Al3In2NAs3Sb (Cm)

This crystal was derived from Al5NAs3Sb (Cm; itself made from AlAs by substitution) by replacing 40% of the Al by In in an ordered pattern.

The geometry is from r2SCAN (VASP, 520 eV cutoff) under symmetry constraints. Values from PBEsol (GPAW) and the machine-learned potential PET-OMAD-S follow a separate relaxation.

Computing times, on virtual CPUs of a shared Intel Xeon server
Method | k-points | One run
r2SCAN (VASP) | 8×6×8 | not given
r2SCAN (GPAW) | 8×6×8 | 36 min on 8 CPUs
PBEsol (GPAW) | 8×6×8 | 9.5 min on 8 CPUs
HSE06 (VASP) | 4×3×4 | not given
PET-OMAD-S | n/a | under 1 s on 1 CPU
One run is the wall time to compute the 10-atom cell from scratch, at fixed geometry with those k-points, plus any analysis of its bands, orbitals and charges, which differs between methods.

The crystal is monoclinic, Cm (No. 8), with a = 21.214 Å, b = 3.938 Å, c = 5.610 Å, β = 104.2°. Its sites are N 2a (0.1135, 0, 0.373); In 2a (0.0212, 0, 0.077), 2a (0.7970, 0, 0.817); Al 2a (0.1813, 0, 0.206), 2a (0.3912, 0, 0.404), 2a (0.6111, 0, 0.528); As 2a (0.2879, 0, 0.512), 2a (0.6859, 0, 0.947), 2a (0.9040, 0, 0.168); Sb 2a (0.5069, 0, 0.718).

At 0 K, PET-OMAD-S finds no imaginary vibration in a supercell of 80 atoms. Its r2SCAN energy of mixing from Al5NAs3Sb and In5NAs3Sb in the Cm structure is +19 meV/atom.

Property | r2SCAN | PBEsol | PET-OMAD-S
Formation energy (eV/atom) | −0.386 | −0.239 | −0.250
Volume per atom (Å³) | 22.72 | 22.47 | 22.46
Bulk modulus (GPa) | n/a | n/a | 67

It has no band gap in r2SCAN.